Relaxed structures: MgAg3

Films of MgAg3 with (0001) faces were cut to different thicknesses. Each has the bulk's composition, and bare surfaces. The in-plane lattice was held at the bulk's, and all atoms relaxed.

MgAg3 (P63/mmc), relaxed in r2SCAN:
{"group": "P6_3/mmc", "cell": {"a": 5.821, "c": 4.763}, "sites": [["Ag", "6h", 0.1665, 0.3331, 0.25], ["Mg", "2d", "1/3", "2/3", 0.75]]}

MgAg3 (P63/mmc), relaxed in PBEsol:
{"group": "P6_3/mmc", "cell": {"a": 5.756, "c": 4.733}, "sites": [["Ag", "6h", 0.1663, 0.3326, 0.25], ["Mg", "2d", "1/3", "2/3", 0.75]]}

The (0001) surface of MgAg3 (P63/mmc), 4.7 Å film, relaxed in r2SCAN:
8
Lattice="5.82 0 0 -2.91 5.0403 0 0 0 15.3648" pbc="T T F"
Ag 0 1.689 6.516
Mg 2.91 1.68 6.51
Ag -1.448 4.196 6.516
Ag 1.448 4.196 6.516
Ag 1.462 0.844 8.849
Ag 4.358 0.844 8.849
Ag 2.91 3.352 8.849
Mg 0 3.36 8.854

The (0001) surface of MgAg3 (P63/mmc), 4.7 Å film, relaxed in PBEsol:
8
Lattice="5.7561 0 0 -2.8781 4.985 0 0 0 15.3648" pbc="T T F"
Ag 0 1.671 6.529
Mg 2.878 1.662 6.492
Ag -1.431 4.15 6.529
Ag 1.431 4.15 6.529
Ag 1.447 0.835 8.836
Ag 4.309 0.835 8.836
Ag 2.878 3.314 8.836
Mg 0 3.323 8.873

The (0001) surface of MgAg3 (P63/mmc), 7.1 Å film, relaxed in r2SCAN:
12
Lattice="5.82 0 0 -2.91 5.0403 0 0 0 17.7295" pbc="T T F"
Mg 2.91 1.68 6.423
Ag 0 1.688 6.473
Ag -1.448 4.196 6.473
Ag 1.448 4.196 6.473
Ag 1.462 0.844 8.865
Ag 4.358 0.844 8.865
Mg 0 3.36 8.865
Ag 2.91 3.352 8.865
Ag 0 1.688 11.257
Mg 2.91 1.68 11.307
Ag -1.448 4.196 11.257
Ag 1.448 4.196 11.257

The (0001) surface of MgAg3 (P63/mmc), 7.1 Å film, relaxed in PBEsol:
12
Lattice="5.7561 0 0 -2.8781 4.985 0 0 0 17.7295" pbc="T T F"
Mg 2.878 1.662 6.426
Ag 0 1.669 6.505
Ag -1.433 4.15 6.505
Ag 1.433 4.15 6.505
Ag 1.445 0.834 8.865
Ag 4.311 0.834 8.865
Mg 0 3.323 8.865
Ag 2.878 3.316 8.865
Ag 0 1.669 11.225
Ag -1.433 4.15 11.225
Ag 1.433 4.15 11.225
Mg 2.878 1.662 11.303

The (0001) surface of MgAg3 (P63/mmc), 9.5 Å film, relaxed in r2SCAN:
16
Lattice="5.82 0 0 -2.91 5.0403 0 0 0 20.0943" pbc="T T F"
Ag 0 1.687 6.506
Mg 2.91 1.68 6.455
Ag -1.449 4.197 6.506
Ag 1.449 4.197 6.506
Ag 1.458 0.842 8.865
Ag 4.362 0.842 8.865
Mg 0 3.36 8.851
Ag 2.91 3.357 8.865
Ag 0 1.684 11.229
Mg 2.91 1.68 11.243
Ag -1.452 4.199 11.229
Ag 1.452 4.199 11.229
Ag 1.461 0.844 13.588
Ag 4.359 0.844 13.588
Mg 0 3.36 13.64
Ag 2.91 3.353 13.588

The (0001) surface of MgAg3 (P63/mmc), 9.5 Å film, relaxed in PBEsol:
16
Lattice="5.7561 0 0 -2.8781 4.985 0 0 0 20.0943" pbc="T T F"
Ag 0 1.669 6.534
Mg 2.878 1.662 6.465
Ag -1.433 4.15 6.534
Ag 1.433 4.15 6.534
Ag 1.44 0.831 8.872
Ag 4.317 0.831 8.872
Mg 0 3.323 8.868
Ag 2.878 3.323 8.872
Ag 0 1.662 11.223
Mg 2.878 1.662 11.226
Ag -1.439 4.154 11.223
Ag 1.439 4.154 11.223
Ag 1.445 0.835 13.56
Ag 4.311 0.835 13.56
Mg 0 3.323 13.629
Ag 2.878 3.316 13.56
